Computed properties of V2CuAl2Ga (I4/mmm)

V2CuAl2Ga was derived from Fe2CuAl3 (P4/mmm) by replacing 33.3% of the Al by Ga in an ordered pattern, then replacing Fe by V.

Structure relaxed by PBEsol in the program VASP. Relaxed separately: the machine-learned potential PET-OMat-S.

Computing times, on virtual CPUs of a shared AMD EPYC server
Method | k-points | One run
PBEsol (VASP) | 8×8×8 | 3.3 min on 8 CPUs
PET-OMat-S | n/a | 1.8 s on 1 CPU
One run is the wall time to compute the 12-atom cell from scratch, at fixed geometry with those k-points, plus any analysis of its bands, orbitals and charges, which differs between methods.

The cell's proportions changed by 48% as it relaxed. The density of states is a broadened average over interpolated bands, and can be 20% or more from the value at the Fermi level itself.

The crystal is tetragonal (I4/mmm). Its primitive cell in extended XYZ format, in Å:
12
Lattice="-2.6542 2.6542 0 -2.6542 -2.6542 0 2.6542 0 11.49" pbc="T T T"
Al -1.327 -1.327 5.745
Al -1.327 1.327 5.745
Al -1.327 -1.327 1.814
Al -1.327 -1.327 9.676
Ga -1.327 1.327 1.846
Ga -1.327 1.327 9.644
V 0 0 3.756
V -2.654 0 3.756
V 0 0 7.734
V -2.654 0 7.734
Cu 0 0 0
Cu -2.654 0 0

Property | Method and value
Formation energy (eV/atom) | PBEsol gives −0.195, PET-OMat-S gives −0.185
Volume per atom (Å³) | PBEsol gives 13.49, PET-OMat-S gives 13.99
Bulk modulus (GPa) | PET-OMat-S gives 128
Density of states within 0.4 eV of E_F (states/eV per atom) | PBEsol gives 0.57

It has no band gap in PBEsol, and the states at the Fermi level are mainly V d.

At 0 K, PET-OMat-S finds no imaginary vibration in a supercell of 48 atoms.